Relaxed structures: W2CoPtP2

Films of W2CoPtP2 with (100) faces were cut to different thicknesses. Each has the bulk's composition, and bare surfaces. Indices refer to the conventional cell of the ordered crystal (Pmn21). The in-plane lattice was held at the bulk's, and all atoms relaxed.

The (100) surface of W2CoPtP2 (Pmn21), 4.0 Å film, relaxed in PBE (GPAW):
12
Lattice="5.8233 0 0 0 7.0484 0 0 0 14.9816" pbc="T T F"
P 0.014 2.641 6.123
P 2.827 0.783 6.39
Co 0.638 0.379 6.489
Pt 3.509 3.209 6.453
W 4.417 5.828 6.858
W 1.127 4.782 7.036
W 4.696 1.257 7.945
W 1.406 2.304 8.123
Co 5.185 3.903 8.493
Pt 2.314 6.733 8.529
P 2.996 4.307 8.592
P 5.81 6.165 8.858

The (100) surface of W2CoPtP2 (Pmn21), 5.9 Å film, relaxed in PBE (GPAW):
18
Lattice="5.8233 0 0 0 7.0484 0 0 0 16.9631" pbc="T T F"
P 2.923 0.57 6.18
P 0.048 2.708 6.42
Pt 3.47 2.933 6.435
Co 0.709 0.587 6.641
W 4.298 5.704 6.916
W 1.099 4.826 7.015
W 4.574 1.396 8.482
W 1.533 2.365 8.482
Co 5.144 3.747 8.482
P 3.001 4.308 8.482
P 0.062 6.517 8.482
Pt 2.394 6.922 8.482
W 1.099 4.826 9.948
W 4.298 5.704 10.047
Co 0.709 0.587 10.322
P 0.048 2.708 10.543
Pt 3.47 2.933 10.528
P 2.923 0.57 10.783

The (100) surface of W2CoPtP2 (Pmn21), 7.9 Å film, relaxed in PBE (GPAW):
24
Lattice="5.8233 0 0 0 7.0484 0 0 0 18.9447" pbc="T T F"
P 5.791 2.484 6.181
Pt 3.381 3.085 6.226
P 2.935 0.65 6.351
Co 0.764 0.343 6.672
W 4.281 5.692 6.71
W 1.103 4.72 6.896
W 4.608 1.456 8.124
W 1.426 2.37 8.201
P 3.114 4.328 8.277
P 5.764 6.35 8.522
Pt 2.425 6.631 8.708
Co 5.36 4.181 8.789
Co 0.463 0.657 10.156
Pt 3.398 3.107 10.237
P 0.059 2.826 10.422
P 2.71 0.804 10.668
W 4.397 5.894 10.744
W 1.215 4.98 10.82
W 4.72 1.195 12.048
W 1.543 2.168 12.235
Co 5.059 3.868 12.273
P 2.889 4.174 12.593
Pt 2.442 6.609 12.719
P 0.032 6.008 12.764
